Relaxed structures: Ba2BiTaO6

In Ba2BiTaO6, every O atom was replaced by S or Se. Each began in the structure of Ba2BiTaO6, and the atoms and the lattice relaxed within its symmetry.

Ba2BiTaS6 (Fm-3m), unstable to distortion according to a learned potential, relaxed in PBEsol (VASP):
{"group": "Fm-3m", "cell": {"a": 10.135}, "sites": [["Ba", "8c", 0.25, 0.25, 0.25], ["Bi", "4a", 0, 0, 0], ["S", "24e", 0, 0, 0.2627], ["Ta", "4b", 0, 0, 0.5]]}

Ba2BiTaSe6 (Fm-3m), unstable to distortion according to a learned potential, relaxed in PBEsol (VASP):
{"group": "Fm-3m", "cell": {"a": 10.6}, "sites": [["Ba", "8c", 0.25, 0.25, 0.25], ["Bi", "4a", 0, 0, 0], ["Se", "24e", 0, 0, 0.2616], ["Ta", "4b", 0, 0, 0.5]]}
